Computed properties of Cu2HgSiSe2Te2 (Fmm2)

Cu2HgSiSe2Te2 was built from Cu2HgGeS2Te2 (Fmm2) by replacing Ge by Si, then replacing S by Se.

How was it computed?
The geometry is from HSE06 (VASP, 500 eV cutoff) under symmetry constraints. Single-point runs followed with MS0 (VASP). Values from r2SCAN (VASP) and the machine-learned potential PET-MAD-S 1.6 follow a separate relaxation.

Computing times, on virtual CPUs of a shared Intel Xeon server
Method | k-points | One run
HSE06 (VASP) | 3×3×3 | 5.2 min on 12 CPUs
r2SCAN (VASP) | 8×8×8 | 3.9 min on 16 CPUs
MS0 (VASP) | 8×8×8 | 12 min on 6 CPUs
PET-MAD-S 1.6 | n/a | under 1 s on 1 CPU
One run is the wall time to compute the 8-atom cell from scratch, at fixed geometry with those k-points, plus any analysis of its bands, orbitals and charges, which differs between methods. Semilocal runs correct the energies, forces and stresses of HSE06 (VASP) for a coarse k-mesh, and a single run's time leaves them out.

Spin-orbit coupling is left out of the properties listed below, though the crystal holds Hg and Te. MS0 is the first meta-GGA “made simple”. MS0 typically makes a semiconductor's gap 0.6 eV too narrow. The HSE06 k-mesh is coarse, which can put its gap about 0.05 eV off.

Where are the atoms?
{"space_group": "Fmm2 (No. 42)", "abc_angstrom": [8.396, 8.506, 11.41], "angles": [90, 90, 90], "sites": [["Se", "8d", 0.2785, 0, 0.098], ["Cu", "8b", 0.25, 0.25, 0.4916], ["Si", "4a", 0, 0, 0.7171], ["Te", "8c", 0, 0.2757, 0.3614], ["Hg", "4a", 0, 0, 0.2325]]}

What is known of its stability?
At 0 K, PET-MAD-S 1.6 finds no imaginary vibration in a supercell of 64 atoms.

What does the calculation predict?
Property | Method and value
Band gap (eV) | HSE06 gives 0.82, r2SCAN gives 0.13, MS0 gives 0.13
Formation energy (eV/atom) | HSE06 gives −0.316, r2SCAN gives −0.238, PET-MAD-S 1.6 gives −0.237
Volume per atom (Å³) | HSE06 gives 25.46, r2SCAN gives 25.30, PET-MAD-S 1.6 gives 25.32
Bulk modulus (GPa) | PET-MAD-S 1.6 gives 57

In HSE06 the valence edge is mainly Te p and Cu d. Local-orbital AM05 in the program SIESTA disagrees on the formation energy, giving −0.111 eV/atom.